Relaxed structures: SnGe5Si8

One point defect at a time was put into SnGe5Si8: Ge-on-Si antisite (site 1 of 8); Si vacancy (site 8 of 8); Ge interstitial. The perfect cell has 42 atoms. Its lattice was held, and the atoms relaxed.

A neutral Ge-on-Si antisite (site 1 of 8) in SnGe5Si8 (R3m), 42-atom cell, relaxed in r2SCAN:
42
Lattice="-5.9296 3.4235 0 0 6.847 0 1.9765 -1.1412 -22.6902" pbc="T T T"
Si -0.004 0.002 -21.834
Si -1.973 3.426 -21.833
Si -3.953 6.842 -21.833
Si -1.979 1.142 -21.094
Si -3.953 4.562 -21.094
Si 0.002 4.566 -21.094
Ge -1.978 1.142 -18.688
Ge -3.953 4.563 -18.688
Ge 0.002 4.566 -18.688
Si -3.953 2.282 -17.897
Si 0 2.283 -17.901
Si -1.977 5.706 -17.901
Si -3.953 2.282 -15.544
Si 0 2.283 -15.547
Si -1.977 5.706 -15.547
Si 0 0 -14.807
Si -1.976 3.424 -14.805
Si -3.953 6.847 -14.805
Ge 0 0 -12.404
Ge -1.976 3.423 -12.401
Ge -3.953 6.846 -12.401
Ge -1.976 1.141 -11.557
Ge -3.954 4.564 -11.557
Ge 0 4.566 -11.557
Sn -1.975 1.14 -8.929
Sn -3.956 4.563 -8.929
Sn 0 4.568 -8.929
Ge -3.95 2.281 -7.841
Ge 0 2.286 -7.841
Ge -1.98 5.704 -7.841
Si -3.949 2.28 -5.467
Si 0 2.287 -5.467
Si -1.98 5.703 -5.467
Ge 0 0 -4.708
Ge -1.976 3.423 -4.67
Ge -3.953 6.847 -4.67
Ge 0 0 -2.256
Si -1.977 3.423 -2.257
Si -3.953 6.847 -2.257
Si -2.005 1.157 -1.501
Si 0 4.532 -1.501
Si -3.925 4.581 -1.501

A neutral Ge-on-Si antisite (site 1 of 8) in SnGe5Si8 (R3m), 42-atom cell, relaxed in PBEsol:
42
Lattice="-5.9158 3.4155 0 0 6.8309 0 1.9719 -1.1385 -22.6659" pbc="T T T"
Si -0.004 0.002 -21.804
Si -1.968 3.418 -21.804
Si -3.944 6.826 -21.804
Si -1.974 1.14 -21.074
Si -3.944 4.551 -21.074
Si 0.002 4.555 -21.074
Ge -1.974 1.14 -18.672
Ge -3.944 4.552 -18.672
Ge 0.002 4.555 -18.672
Si -3.944 2.277 -17.883
Si 0 2.277 -17.888
Si -1.972 5.692 -17.888
Si -3.944 2.277 -15.535
Si 0 2.277 -15.539
Si -1.972 5.692 -15.539
Si -0.001 0 -14.806
Si -1.972 3.416 -14.804
Si -3.944 6.83 -14.804
Ge -0.001 0 -12.405
Ge -1.972 3.416 -12.402
Ge -3.944 6.831 -12.402
Ge -1.971 1.138 -11.553
Ge -3.945 4.553 -11.553
Ge 0 4.555 -11.553
Sn -1.969 1.137 -8.932
Sn -3.947 4.552 -8.932
Sn 0 4.558 -8.932
Ge -3.939 2.274 -7.821
Ge 0 2.282 -7.822
Ge -1.976 5.69 -7.822
Si -3.939 2.274 -5.447
Si 0 2.282 -5.447
Si -1.976 5.69 -5.447
Ge 0 0 -4.689
Ge -1.972 3.416 -4.65
Ge -3.944 6.831 -4.65
Ge 0 0 -2.237
Si -1.972 3.415 -2.24
Si -3.944 6.831 -2.24
Si -2.002 1.156 -1.49
Si 0 4.52 -1.49
Si -3.914 4.571 -1.49

A neutral Ge interstitial in SnGe5Si8 (R3m), 42-atom cell, relaxed in r2SCAN:
43
Lattice="-5.9296 3.4235 0 0 6.847 0 1.9765 -1.1412 -22.6902" pbc="T T T"
Si 0.107 0.061 -21.799
Si -1.865 3.483 -21.798
Si -3.851 6.907 -21.811
Si -1.883 1.192 -21.095
Si -3.855 4.617 -21.098
Si 0.095 4.618 -21.086
Ge -1.96 1.134 -18.719
Ge -3.935 4.557 -18.725
Ge 0.013 4.559 -18.71
Si 0.012 2.265 -17.964
Si -1.979 5.696 -17.954
Si -3.946 9.114 -17.963
Si -0.059 2.209 -15.64
Si -2.057 5.642 -15.628
Si -4.02 9.059 -15.64
Si -2.046 3.343 -14.959
Si -4.044 6.783 -14.896
Si -0.08 6.759 -14.941
Ge -2.043 3.284 -12.6
Ge -0.112 6.717 -12.571
Ge -4.113 6.741 -12.501
Ge -4.026 4.424 -11.806
Ge -2.103 7.842 -11.753
Ge -0.163 4.467 -11.618
Sn -4.91 4.219 -9.342
Sn -1.25 3.943 -9.184
Sn -2.06 8.027 -9.118
Ge -4.287 8.832 -7.696
Ge -1.008 6.111 -7.57
Ge -5.15 6.478 -7.624
Ge -3.307 4.767 -7.18
Si -3.71 2.5 -5.381
Si 0.277 2.486 -5.344
Si -1.7 5.906 -5.248
Ge -1.714 3.585 -4.558
Ge 0.278 0.21 -4.512
Ge -3.705 7.06 -4.52
Si -1.799 3.534 -2.167
Si -5.735 3.557 -2.138
Si -3.762 6.968 -2.145
Si -5.759 8.101 -1.458
Si -1.8 1.253 -1.438
Si -3.769 4.68 -1.435

A neutral Ge interstitial in SnGe5Si8 (R3m), 42-atom cell, relaxed in PBEsol:
43
Lattice="-5.9158 3.4155 0 0 6.8309 0 1.9719 -1.1385 -22.6659" pbc="T T T"
Si 0.093 0.064 -21.783
Si -1.872 3.484 -21.777
Si -3.854 6.898 -21.789
Si -1.883 1.2 -21.078
Si -3.855 4.615 -21.084
Si 0.089 4.619 -21.066
Ge -1.923 1.173 -18.697
Ge -3.898 4.584 -18.706
Ge 0.042 4.593 -18.687
Si -3.899 2.304 -17.936
Si 0.05 2.31 -17.941
Si -1.945 5.726 -17.931
Si 0.007 2.275 -15.616
Si -2 5.691 -15.602
Si -3.947 9.098 -15.61
Si -0.018 6.815 -14.95
Si -1.973 3.401 -14.93
Si -3.967 6.836 -14.847
Ge -1.873 3.412 -12.56
Ge -0.001 6.801 -12.586
Ge -3.987 6.868 -12.436
Ge -3.9 4.529 -11.809
Ge -1.946 7.953 -11.699
Ge -0.015 4.618 -11.487
Sn -4.846 3.986 -9.382
Sn -1.576 3.991 -9.283
Sn -1.957 7.913 -9.018
Ge 0.541 2.861 -7.751
Ge -4.316 8.611 -7.75
Ge -0.99 5.907 -7.501
Ge -3.429 4.64 -7.032
Si -3.781 2.443 -5.427
Si 0.195 2.401 -5.401
Si -1.785 5.816 -5.216
Ge -3.791 6.991 -4.553
Ge 0.204 0.15 -4.516
Ge -1.777 3.491 -4.548
Si -1.842 3.498 -2.158
Si -3.806 6.928 -2.164
Si 0.15 0.109 -2.137
Si -5.787 8.062 -1.461
Si -1.84 1.225 -1.447
Si -3.801 4.653 -1.441
